Computed properties of NaLiInGaS4 (P1)

This crystal was derived from Li2InGaS4 (I-4) by replacing 50% of the Li by Na in an ordered pattern, then rearranging the Na and In atoms into a pattern of space group P1.

Structure relaxed by PBEsol in the program GPAW. Also run on that structure: the hybrid HSE06 (VASP).

Computing times, on virtual CPUs of a shared Intel Xeon server
Method | k-points | One run
PBEsol (GPAW) | 3×3×3 | 3.5 min on 6 CPUs
TM (VASP) | 3×3×3 | not given
r2SCAN (GPAW) | 3×3×3 | 15 min on 8 CPUs
HSE06 (VASP) | 2×2×2 | not given
One run is the wall time to compute the 24-atom cell from scratch, at fixed geometry with those k-points, plus any analysis of its bands, orbitals and charges, which differs between methods.

The formation energy's elemental references include the S8 molecule.

The crystal is triclinic (P1). Its primitive cell in POSCAR format:
NaLiInGaS4
1.0
-2.8594 2.868 5.4819
2.8661 -2.8583 5.4808
6.1338 11.8616 0.0143
Na In Li S Ga
3 3 3 12 3
Direct
0.962 0.0243 0.0116
0.358 0.6672 0.3311
0.5055 0.5253 0.9996
0.6737 0.3355 0.6612
0.8205 0.1514 0.3295
0.1756 0.8411 0.671
0.9494 0.5535 0.1407
0.2531 0.2492 0.4925
0.5646 0.9294 0.8556
0.552 0.1353 0.0179
0.9385 0.7918 0.3581
0.2861 0.4504 0.6638
0.5806 0.7185 0.1691
0.8632 0.3963 0.4977
0.2042 0.0596 0.8269
0.4498 0.2624 0.3296
0.7885 0.9478 0.6627
0.1166 0.6035 0.9696
0.0638 0.1999 0.1882
0.3867 0.8883 0.5142
0.7433 0.5379 0.8097
0.436 0.0542 0.1675
0.7407 0.7634 0.5048
0.0875 0.4137 0.8273

At 0 K, the machine-learned potential MACE-MPA-0 finds no imaginary vibration in a supercell of 48 atoms. In PBEsol another ordering, of space group I-4, lies 71 meV/atom lower.

Method | Band gap (eV) | Formation energy (eV/atom) | Volume per atom (Å³)
PBEsol | 0.66 | −0.863 | 23.53
HSE06 | 1.68 | n/a | n/a

In PBEsol the gap is direct in this ordered cell; the valence edge is mainly S p; the conduction edge is mainly S p, S s and In s.